Computed properties of BaSrTiTe4 (P21/m)

This crystal was built from BaSrTiSe4 (P21/m) by replacing Se by Te.

Structure relaxed by HSE06 in our DFT code. Also run on that structure: G0W0@r2SCAN (VASP). Relaxed separately: r2SCAN (our DFT code) and the hybrid PBE0+SOC (our DFT code).

Computing times, on virtual CPUs of a shared AMD EPYC server
Method | k-points | One run
HSE06 (our DFT code) | 2×2×2 | 92 s on 2 CPUs
r2SCAN (our DFT code) | 4×4×3 | 1.7 min on 2 CPUs
GLLB-SC (GPAW) | 4×4×3 | not given
TASK (GPAW) | 4×4×3 | not given
PBE0+SOC (our DFT code) | 2×2×2 | 3.5 min on 16 CPUs
G0W0@r2SCAN (VASP) | 2×2×2 | not given
evGW0@r2SCAN (VASP) | 2×2×1 | not given
One run is the wall time to compute the 14-atom cell from scratch, at fixed geometry with those k-points, plus any analysis of its bands, orbitals and charges, which differs between methods. Semilocal runs correct the energies, forces and stresses of HSE06 (our DFT code) and PBE0+SOC (our DFT code) for a coarse k-mesh, and a single run's time leaves them out.

The G0W0@r2SCAN gap is rough, as its basis and k-mesh aren't fully converged. PBE0 is a global hybrid on PBE. PBE0 typically makes a semiconductor's gap 0.5 eV too wide. The HSE06 k-mesh is coarse, which can put its gap about 0.05 eV off.

Monoclinic, P21/m (No. 11), with a = 7.596 Å, b = 7.592 Å, c = 9.503 Å, β = 107.9°
Ti 2e (0.274, 1/4, 0.191)
Te 2e (0.091, 1/4, 0.916), 2e (0.081, 1/4, 0.372), 4f (0.491, 0.007, 0.750)
Sr 2e (0.726, 1/4, 0.051)
Ba 2e (0.243, 3/4, 0.433)

Ba has 6 Te at 3.50 to 3.60 Å; Sr has 6 Te at 3.39 to 3.46 Å; Ti has 4 Te at 2.56 to 2.59 Å.

Band gap (eV): HSE06 gives 1.86, G0W0@r2SCAN gives 2.35, r2SCAN gives 1.42, PBE0+SOC gives 2.47
Formation energy (eV/atom): HSE06 gives −1.433, r2SCAN gives −1.487
Volume per atom (Å³): HSE06 gives 37.26, r2SCAN gives 37.59, PBE0+SOC gives 37.23
Harmonic-mean electron mass (m_e): r2SCAN gives 1.436
Harmonic-mean hole mass (m_e): r2SCAN gives 0.58

In HSE06 the gap is nearly direct. The self-consistent evGW0@r2SCAN in the program VASP gives a band gap of 2.50 eV. PBEsol in our DFT code disagrees on the harmonic-mean electron mass, giving 1.015 m_e.

At 0 K, HSE06 finds a vibration that is very soft or unstable.